Relaxed structures: NbNiAl2

Films of NbNiAl2 with (110) faces were cut to different thicknesses. Each has the bulk's composition, and bare surfaces. Indices refer to the conventional cell of the ordered crystal (P4/mmm). The in-plane lattice was held at the bulk's, and all atoms relaxed.

The (110) surface of NbNiAl2 (P4/mmm), 4.0 Å film, relaxed in r2SCAN:
8
Lattice="6.9181 0 0 0 4.045 0 0 0 15.0112" pbc="T T F"
Al 2.084 0 6.479
Al 4.834 0 6.479
Ni 3.459 2.022 6.529
Nb 0 2.022 6.593
Nb 0 0 8.418
Ni 3.459 0 8.482
Al 2.084 2.022 8.532
Al 4.834 2.022 8.532

The (110) surface of NbNiAl2 (P4/mmm), 4.0 Å film, relaxed in PBEsol:
8
Lattice="6.9087 0 0 0 4.0268 0 0 0 15.0112" pbc="T T F"
Al 2.068 0 6.468
Al 4.841 0 6.468
Ni 3.454 2.013 6.542
Nb 0 2.013 6.602
Nb 0 0 8.409
Ni 3.454 0 8.47
Al 2.068 2.013 8.543
Al 4.841 2.013 8.543

The (110) surface of NbNiAl2 (P4/mmm), 4.0 Å film, relaxed in r2SCAN+rVV10:
8
Lattice="6.9032 0 0 0 4.0372 0 0 0 15.0112" pbc="T T F"
Al 2.077 0 6.475
Al 4.826 0 6.475
Ni 3.452 2.019 6.534
Nb 0 2.019 6.592
Nb 0 0 8.419
Ni 3.452 0 8.477
Al 2.077 2.019 8.536
Al 4.826 2.019 8.536

The (110) surface of NbNiAl2 (P4/mmm), 6.0 Å film, relaxed in r2SCAN:
12
Lattice="6.9181 0 0 0 4.045 0 0 0 17.0224" pbc="T T F"
Al 2.052 0 6.442
Al 4.866 0 6.442
Nb 0 2.022 6.56
Ni 3.459 2.022 6.594
Nb 0 0 8.511
Ni 3.459 0 8.511
Al 2.03 2.022 8.511
Al 4.889 2.022 8.511
Ni 3.459 2.022 10.428
Nb 0 2.022 10.463
Al 2.052 0 10.58
Al 4.866 0 10.58

The (110) surface of NbNiAl2 (P4/mmm), 6.0 Å film, relaxed in PBEsol:
12
Lattice="6.9087 0 0 0 4.0268 0 0 0 17.0224" pbc="T T F"
Al 2.039 0 6.445
Al 4.87 0 6.445
Nb 0 2.013 6.581
Ni 3.454 2.013 6.601
Nb 0 0 8.511
Ni 3.454 0 8.511
Al 2.022 2.013 8.511
Al 4.887 2.013 8.511
Nb 0 2.013 10.441
Ni 3.454 2.013 10.422
Al 2.039 0 10.578
Al 4.87 0 10.578

The (110) surface of NbNiAl2 (P4/mmm), 6.0 Å film, relaxed in r2SCAN+rVV10:
12
Lattice="6.9032 0 0 0 4.0372 0 0 0 17.0224" pbc="T T F"
Al 2.047 0 6.441
Al 4.856 0 6.441
Nb 0 2.019 6.558
Ni 3.452 2.019 6.598
Nb 0 0 8.511
Ni 3.452 0 8.511
Al 2.024 2.019 8.511
Al 4.879 2.019 8.511
Ni 3.452 2.019 10.424
Nb 0 2.019 10.464
Al 2.047 0 10.582
Al 4.856 0 10.582

The (110) surface of NbNiAl2 (P4/mmm), 8.0 Å film, relaxed in r2SCAN:
16
Lattice="6.9181 0 0 0 4.045 0 0 0 19.0336" pbc="T T F"
Al 2.071 0 6.428
Al 4.847 0 6.428
Nb 0 2.022 6.558
Ni 3.459 2.022 6.583
Nb 0 0 8.466
Ni 3.459 0 8.532
Al 2.04 2.022 8.496
Al 4.878 2.022 8.496
Al 2.04 0 10.537
Al 4.878 0 10.537
Ni 3.459 2.022 10.502
Nb 0 2.022 10.567
Nb 0 0 12.476
Ni 3.459 0 12.45
Al 2.071 2.022 12.605
Al 4.847 2.022 12.605

The (110) surface of NbNiAl2 (P4/mmm), 8.0 Å film, relaxed in PBEsol:
16
Lattice="6.9087 0 0 0 4.0268 0 0 0 19.0336" pbc="T T F"
Al 2.056 0 6.433
Al 4.852 0 6.433
Nb 0 2.013 6.583
Ni 3.454 2.013 6.595
Nb 0 0 8.478
Ni 3.454 0 8.533
Al 2.03 2.013 8.504
Al 4.879 2.013 8.504
Al 2.03 0 10.53
Al 4.879 0 10.53
Ni 3.454 2.013 10.5
Nb 0 2.013 10.556
Ni 3.454 0 12.438
Nb 0 0 12.45
Al 2.056 2.013 12.6
Al 4.852 2.013 12.6

The (110) surface of NbNiAl2 (P4/mmm), 8.0 Å film, relaxed in r2SCAN+rVV10:
16
Lattice="6.9032 0 0 0 4.0372 0 0 0 19.0336" pbc="T T F"
Al 2.065 0 6.427
Al 4.839 0 6.427
Nb 0 2.019 6.558
Ni 3.452 2.019 6.589
Nb 0 0 8.47
Ni 3.452 0 8.531
Al 2.034 2.019 8.499
Al 4.869 2.019 8.499
Al 2.034 0 10.535
Al 4.869 0 10.535
Ni 3.452 2.019 10.503
Nb 0 2.019 10.564
Ni 3.452 0 12.445
Nb 0 0 12.476
Al 2.065 2.019 12.606
Al 4.839 2.019 12.606

The (110) surface of NbNiAl2 (P4/mmm), 10.1 Å film, relaxed in r2SCAN:
20
Lattice="6.9181 0 0 0 4.045 0 0 0 21.0447" pbc="T T F"
Al 2.063 0 6.443
Al 4.855 0 6.443
Nb 0 2.022 6.565
Ni 3.459 2.022 6.575
Nb 0 0 8.489
Ni 3.459 0 8.537
Al 2.039 2.022 8.489
Al 4.879 2.022 8.489
Al 2.034 0 10.522
Al 4.884 0 10.522
Nb 0 2.022 10.522
Ni 3.459 2.022 10.522
Ni 3.459 0 12.508
Nb 0 0 12.556
Al 2.039 2.022 12.556
Al 4.879 2.022 12.556
Nb 0 2.022 14.48
Ni 3.459 2.022 14.47
Al 2.063 0 14.601
Al 4.855 0 14.601

The (110) surface of NbNiAl2 (P4/mmm), 10.1 Å film, relaxed in PBEsol:
20
Lattice="6.9087 0 0 0 4.0268 0 0 0 21.0447" pbc="T T F"
Al 2.049 0 6.451
Al 4.859 0 6.451
Nb 0 2.013 6.593
Ni 3.454 2.013 6.593
Nb 0 0 8.499
Ni 3.454 0 8.544
Al 2.029 2.013 8.5
Al 4.88 2.013 8.5
Al 2.022 0 10.522
Al 4.887 0 10.522
Nb 0 2.013 10.522
Ni 3.454 2.013 10.522
Nb 0 0 12.546
Ni 3.454 0 12.501
Al 2.029 2.013 12.544
Al 4.88 2.013 12.544
Nb 0 2.013 14.452
Ni 3.454 2.013 14.451
Al 2.049 0 14.594
Al 4.859 0 14.594

The (110) surface of NbNiAl2 (P4/mmm), 10.1 Å film, relaxed in r2SCAN+rVV10:
20
Lattice="6.9032 0 0 0 4.0372 0 0 0 21.0447" pbc="T T F"
Al 2.057 0 6.443
Al 4.846 0 6.443
Nb 0 2.019 6.566
Ni 3.452 2.019 6.582
Nb 0 0 8.492
Ni 3.452 0 8.538
Al 2.034 2.019 8.492
Al 4.869 2.019 8.492
Al 2.029 0 10.522
Al 4.874 0 10.522
Nb 0 2.019 10.522
Ni 3.452 2.019 10.522
Ni 3.452 0 12.507
Nb 0 0 12.553
Al 2.034 2.019 12.552
Al 4.869 2.019 12.552
Nb 0 2.019 14.478
Ni 3.452 2.019 14.463
Al 2.057 0 14.602
Al 4.846 0 14.602
